Monoclinic Zr4CN from first principles

This crystal was built from Ti4CN (P2/c; itself made from Ti2N by substitution) by replacing Ti by Zr.

PBE: plane-wave DFT (VASP), gave the structure
SevenNet-0: machine-learned potential, relaxed for itself

Computing times, on virtual CPUs of a shared server
Method | k-points | One run
PBE (VASP) | 7×6×7 | 2.6 min on 12 CPUs
SevenNet-0 | n/a | under 1 s on 1 CPU
One run is the wall time to compute the 12-atom cell from scratch, at fixed geometry with those k-points, plus any analysis of its bands, orbitals and charges, which differs between methods.

The density of states is a broadened average over interpolated bands, and can be 20% or more from the value at the Fermi level itself. The formation energy's elemental references include diamond-cubic C.

The crystal is monoclinic (P2/c). Its primitive cell in POSCAR format:
Zr4CN
1.0
5.8226 0 0.0377
0 6.4905 0
-2.2484 0 5.3711
C N Zr
2 2 8
Direct
0.5 0.6262 0.75
0.5 0.3738 0.25
0 0.8756 0.75
0 0.1244 0.25
0.7354 0.6258 0.5147
0.2331 0.8756 0.5172
0.2646 0.6258 0.9853
0.7669 0.8756 0.9828
0.2331 0.1244 0.0172
0.7354 0.3742 0.0147
0.7669 0.1244 0.4828
0.2646 0.3742 0.4853

At 0 K, SevenNet-0 finds no imaginary vibration at the zone centre.

Formation energy (eV/atom): PBE gives −0.950, SevenNet-0 gives −0.924
Volume per atom (Å³): PBE gives 16.96, SevenNet-0 gives 17.24
Bulk modulus (GPa): SevenNet-0 gives 156
Density of states within 0.4 eV of E_F (states/eV per atom): PBE gives 0.56

It has no band gap in PBE, and the states at the Fermi level are mainly Zr d.